Trigonal Pd2Tl3 from first principles

This crystal was derived from Pd2Al3 (P-3m1) by replacing Al by Tl.

How was it computed?
The geometry is from r2SCAN (our DFT code, 500 eV cutoff) under symmetry constraints. Single-point runs followed with RPA@r2SCAN (VASP). Values from the hybrid HSE06 (our DFT code) and PBEsol (our DFT code) follow a separate relaxation.

Computing times, on virtual CPUs of a shared AMD EPYC server
Method | k-points | One run
r2SCAN (our DFT code) | 11×11×8 | 44 s on 1 CPU
r2SCAN (VASP) | 11×11×8 | not given
PBEsol (our DFT code) | 11×11×8 | 33 s on 1 CPU
SCAN (GPAW) | 11×11×8 | not given
r2SCAN-L (VASP) | 11×11×8 | not given
HSE06 (our DFT code) | 9×9×7 | 82 s on 8 CPUs
HSE12s (our DFT code) | 9×9×7 | 77 s on 8 CPUs
RPA@r2SCAN (VASP) | n/a | not given
One run is the wall time to compute the 5-atom cell from scratch, at fixed geometry with those k-points, plus any analysis of its bands, orbitals and charges, which differs between methods. The RPA's time for a cell covers about twenty starts of its program, on the primitive cell and several k-meshes, which count as one run.

The RPA's numerical error is about 5 meV per atom in a crystal with a clear gap and 15 in one without, or at times three times that, so it doesn't resolve smaller differences. HSE06 tends to make a metal's bands too wide and its moments too large, so a GGA is often nearer to measurement. The density of states is a broadened average over interpolated bands, and can be 20% or more from the value at the Fermi level itself.

Where are the atoms?
The crystal is trigonal, P-3m1 (No. 164), with a = 4.761 Å, c = 5.664 Å. Its sites are Tl 1a (0, 0, 0), 2d (2/3, 1/3, 0.360); Pd 2d (1/3, 2/3, 0.138).

What does the calculation predict?
Property | r2SCAN | HSE06 | PBEsol | RPA@r2SCAN
Formation energy (eV/atom) | −0.176 | −0.294 | −0.160 | −0.180
Volume per atom (Å³) | 22.24 | 22.21 | 21.52 | n/a
Bulk modulus (GPa) | n/a | 71 | 83 | n/a
Density of states at E_F (states/eV per atom) | 0.29 | 0.25 | 0.29 | n/a
Shear modulus (GPa) | n/a | n/a | 25 | n/a
Debye temperature from elasticity (K) | n/a | n/a | 169 | n/a
Highest phonon at Γ (cm⁻¹) | 140 | 139 | 148 | n/a

It has no band gap in r2SCAN, and the states at the Fermi level are mainly Tl p and Pd d. It has none in HSE06 or HSE12s either. The machine-learned potential MACE-MPA-0 disagrees on the Debye temperature from elasticity, giving 119 K.

What is known of its stability?
At 0 K, r2SCAN finds no imaginary vibration at the zone centre.